Computed properties of FeCo2Mn (P4mm)

This crystal was modelled from FeCo2Pd (P4mm; itself made from Co by substitution) by replacing Pd by Mn.

The geometry is from PBE (VASP, 500 eV cutoff) under symmetry constraints. Single-point runs followed with r2SCAN (VASP). Values from the machine-learned potential SevenNet-0 follow a separate relaxation.

Computing times, on virtual CPUs of a shared server
Method | k-points | One run
PBE (VASP) | 13×13×5 | 11 min on 2 CPUs
r2SCAN (VASP) | 13×13×5 | 11 min on 1 CPU
SevenNet-0 | n/a | under 1 s on 1 CPU
One run is the wall time to compute the 4-atom cell from scratch, at fixed geometry with those k-points, plus any analysis of its bands, orbitals and charges, which differs between methods.

The density of states is a broadened average over interpolated bands, and can be 20% or more from the value at the Fermi level itself. The formation energy's elemental references include antiferromagnetic fcc Mn. The Fermi velocity is from interpolated bands, which at times puts it 10 to 20% too low. The spins were started parallel, and another order may lie lower.

Property | Method and value
Formation energy (eV/atom) | SevenNet-0 gives −0.010
Spin moment per atom (μB) | r2SCAN gives 2.40
Volume per atom (Å³) | SevenNet-0 gives 10.41
Bulk modulus (GPa) | SevenNet-0 gives 385
Density of states at E_F (states/eV per atom) | r2SCAN gives 0.65
Mean Fermi velocity (10⁵ m/s) | r2SCAN gives 3.7

Local-orbital PBE in the program CP2K has no result, as it didn't converge within the allowed steps.

At 0 K, SevenNet-0 finds no imaginary vibration in a supercell of 64 atoms. In PBE it is unstable against its elements.

data_FeCo2Mn
_symmetry_space_group_name_H-M 'P4mm'
_symmetry_Int_Tables_number 99
_cell_length_a 2.482
_cell_length_b 2.482
_cell_length_c 7.11
_cell_angle_alpha 90
_cell_angle_beta 90
_cell_angle_gamma 90
loop_
_atom_site_label
_atom_site_fract_x
_atom_site_fract_y
_atom_site_fract_z
Fe1 0 0 0.0002
Co1 0 0 0.5021
Co2 0.5 0.5 0.7451
Mn1 0.5 0.5 0.2527